Relaxed structures: FeSi2

In FeSi2, one Fe atom in 8 (site 2 of 2) was replaced by Co or Os. All runs used one cell of 24 atoms, in which the atoms and the lattice relaxed.

Co substituting for Fe (site 2 of 2) in FeSi2 (Cmce), 1 in 8, spin-polarized, relaxed in r2SCAN:
24
Lattice="4.9378 -3.8502 -0.0096 4.9378 3.8502 0.0096 0 0.0193 7.757" pbc="T T T"
Si 3.672 1.748 0.371
Si 6.204 1.748 0.371
Co 4.938 -2.325 1.483
Si 3.678 -0.312 1.762
Si 6.197 -0.312 1.762
Si 1.258 -0.321 2.102
Si 8.617 -0.321 2.102
Fe 4.938 1.514 2.416
Si 3.661 -2.094 3.515
Si 6.215 -2.094 3.515
Fe 2.794 0.013 3.876
Fe 7.082 0.013 3.876
Si 3.677 2.118 4.262
Si 6.199 2.118 4.262
Fe 4.938 -1.491 5.339
Si 1.256 0.346 5.648
Si 8.62 0.346 5.648
Si 3.693 0.345 5.991
Si 6.183 0.345 5.991
Fe 4.938 2.371 6.296
Si 3.67 -1.75 7.383
Si 6.205 -1.75 7.383
Fe 2.172 -0.002 7.744
Fe 7.703 -0.002 7.744

Co substituting for Fe (site 2 of 2) in FeSi2 (Cmce), 1 in 8, spin-polarized, relaxed in PBEsol (doubtful):
24
Lattice="4.9213 -3.8505 -0.01 4.9213 3.8505 0.01 0 0.0202 7.7478" pbc="T T T"
Si 3.658 1.75 0.372
Si 6.184 1.75 0.372
Co 4.921 -2.331 1.477
Si 3.671 -0.313 1.76
Si 6.172 -0.313 1.76
Si 1.253 -0.324 2.101
Si 8.59 -0.324 2.101
Fe 4.921 1.511 2.412
Si 3.649 -2.096 3.507
Si 6.194 -2.096 3.507
Fe 2.789 0.013 3.872
Fe 7.053 0.013 3.872
Si 3.664 2.12 4.261
Si 6.179 2.12 4.261
Fe 4.921 -1.487 5.333
Si 1.251 0.346 5.64
Si 8.592 0.346 5.64
Si 3.683 0.349 5.985
Si 6.16 0.349 5.985
Fe 4.921 2.375 6.288
Si 3.655 -1.748 7.371
Si 6.187 -1.748 7.371
Fe 2.164 0 7.737
Fe 7.679 0 7.737

Os substituting for Fe (site 2 of 2) in FeSi2 (Cmce), 1 in 8, relaxed in r2SCAN:
24
Lattice="4.9285 -3.8832 0.0053 4.9285 3.8832 -0.0053 0 -0.0107 7.8197" pbc="T T T"
Si 3.664 1.758 0.373
Si 6.193 1.758 0.373
Os 4.929 -2.401 1.451
Si 3.659 -0.307 1.787
Si 6.198 -0.307 1.787
Si 1.277 -0.417 2.161
Si 8.58 -0.417 2.161
Fe 4.929 1.492 2.454
Si 3.643 -2.125 3.564
Si 6.214 -2.125 3.564
Fe 2.791 -0.005 3.928
Fe 7.066 -0.005 3.928
Si 3.668 2.113 4.305
Si 6.189 2.113 4.305
Fe 4.929 -1.495 5.376
Si 1.245 0.334 5.681
Si 8.612 0.334 5.681
Si 3.68 0.343 6.041
Si 6.177 0.343 6.041
Fe 4.929 2.375 6.346
Si 3.626 -1.744 7.365
Si 6.231 -1.744 7.365
Fe 2.13 -0.005 7.809
Fe 7.727 -0.005 7.809

Os substituting for Fe (site 2 of 2) in FeSi2 (Cmce), 1 in 8, relaxed in PBEsol:
24
Lattice="4.9101 -3.8852 0.0066 4.9101 3.8852 -0.0066 0 -0.0133 7.808" pbc="T T T"
Si 3.648 1.758 0.377
Si 6.173 1.758 0.377
Os 4.91 -2.414 1.443
Si 3.647 -0.313 1.78
Si 6.173 -0.313 1.78
Si 1.27 -0.425 2.164
Si 8.55 -0.425 2.164
Fe 4.91 1.484 2.453
Si 3.628 -2.129 3.552
Si 6.192 -2.129 3.552
Fe 2.787 -0.006 3.923
Fe 7.033 -0.006 3.923
Si 3.652 2.113 4.306
Si 6.168 2.113 4.306
Fe 4.91 -1.49 5.363
Si 1.238 0.336 5.67
Si 8.582 0.336 5.67
Si 3.668 0.347 6.036
Si 6.152 0.347 6.036
Fe 4.91 2.382 6.34
Si 3.61 -1.743 7.347
Si 6.21 -1.743 7.347
Fe 2.114 -0.006 7.798
Fe 7.706 -0.006 7.798
